Computed properties of WGeO4 (P-421m)

This crystal was derived from MoGeO4 (I41md) by rearranging the Ge and Mo atoms into a pattern of space group P-421m, then replacing Mo by W.

We optimised the atoms and lattice with plane-wave r2SCAN in VASP, keeping the symmetry. We then ran the hybrid HSE06 (VASP) on the result. For comparison we relaxed it with PBEsol (VASP) and the machine-learned potential MACE-MPA-0.

Computing times, on virtual CPUs of a shared Intel Xeon server
Method | k-points | One run
r2SCAN (VASP) | 7×7×6 | not given
r2SCAN (GPAW) | 7×7×6 | 7.8 min on 8 CPUs
PBEsol (VASP) | 7×7×6 | not given
TPSS (VASP) | 7×7×6 | not given
TASK (VASP) | 7×7×6 | not given
HSE06 (VASP) | 4×4×3 | not given
MACE-MPA-0 | n/a | under 1 s on 1 CPU
One run is the wall time to compute the 12-atom cell from scratch, at fixed geometry with those k-points, plus any analysis of its bands, orbitals and charges, which differs between methods.

Spin-orbit coupling is left out of the properties listed below, though the crystal holds W. The density of states is a broadened average over interpolated bands, and can be 20% or more from the value at the Fermi level itself.

{"space_group": "P-421m (No. 113)", "abc_angstrom": [4.446, 4.446, 6.261], "angles": [90, 90, 90], "sites": [["O", "4e", 0.692, 0.192, 0.1489], ["O", "4e", 0.1949, 0.3051, 0.3795], ["Ge", "2c", 0.5, 0, 0.3918], ["W", "2c", 0, 0.5, 0.1184]]}

Property | Method and value
Band gap (eV) | r2SCAN gives 0.14, HSE06 gives 1.03, PBEsol gives 0.00
Formation energy (eV/atom) | r2SCAN gives −1.831, PBEsol gives −1.773
Volume per atom (Å³) | r2SCAN gives 10.31, PBEsol gives 10.49, MACE-MPA-0 gives 11.04
Bulk modulus (GPa) | MACE-MPA-0 gives 181
Density of states within 0.4 eV of E_F (states/eV per atom) | PBEsol gives 0.39

At 0 K, MACE-MPA-0 finds no imaginary vibration in a supercell of 48 atoms.